Relaxed structures: Pt5PdGe2Si

Hydrostatic pressure was applied to Pt5PdGe2Si. The atoms and the lattice relaxed at each pressure.

Pt5PdGe2Si (Amm2), at 3 GPa, relaxed in r2SCAN (VASP):
{"group": "Amm2", "cell": {"a": 3.594, "b": 11.387, "c": 6.541}, "sites": [["Ge", "4d", 0, 0.1689, 0.4986], ["Pd", "2b", 0.5, 0, 0.6117], ["Pt", "2a", 0, 0, 0.2638], ["Pt", "4d", 0, 0.1298, 0.8667], ["Pt", "4e", 0.5, 0.191, 0.197], ["Si", "2b", 0.5, 0, 0.9998]]}

Pt5PdGe2Si (Amm2), at 6 GPa, relaxed in r2SCAN (VASP):
{"group": "Amm2", "cell": {"a": 3.567, "b": 11.349, "c": 6.526}, "sites": [["Ge", "4d", 0, 0.1688, 0.4989], ["Pd", "2b", 0.5, 0, 0.6108], ["Pt", "2a", 0, 0, 0.2637], ["Pt", "4d", 0, 0.1297, 0.8669], ["Pt", "4e", 0.5, 0.1917, 0.197], ["Si", "2b", 0.5, 0, 0.9998]]}

Pt5PdGe2Si (Amm2), at 6 GPa, relaxed in PBEsol (VASP):
{"group": "Amm2", "cell": {"a": 3.511, "b": 11.326, "c": 6.541}, "sites": [["Ge", "4d", 0, 0.1681, 0.5003], ["Pd", "2b", 0.5, 0, 0.3888], ["Pt", "2a", 0, 0, 0.7355], ["Pt", "4d", 0, 0.1302, 0.133], ["Pt", "4e", 0.5, 0.1923, 0.8044], ["Si", "2b", 0.5, 0, 0.0003]]}

Pt5PdGe2Si (Amm2), at 9 GPa, relaxed in r2SCAN (VASP):
{"group": "Amm2", "cell": {"a": 3.543, "b": 11.314, "c": 6.511}, "sites": [["Ge", "4d", 0, 0.1686, 0.4991], ["Pd", "2b", 0.5, 0, 0.6103], ["Pt", "2a", 0, 0, 0.2638], ["Pt", "4d", 0, 0.1297, 0.867], ["Pt", "4e", 0.5, 0.1922, 0.1969], ["Si", "2b", 0.5, 0, 0.9999]]}

Pt5PdGe2Si (Amm2), at 9 GPa, relaxed in PBEsol (VASP):
{"group": "Amm2", "cell": {"a": 3.488, "b": 11.295, "c": 6.525}, "sites": [["Ge", "4d", 0, 0.168, 0.5002], ["Pd", "2b", 0.5, 0, 0.3892], ["Pt", "2a", 0, 0, 0.7354], ["Pt", "4d", 0, 0.1303, 0.133], ["Pt", "4e", 0.5, 0.1927, 0.8044], ["Si", "2b", 0.5, 0, 0.0003]]}
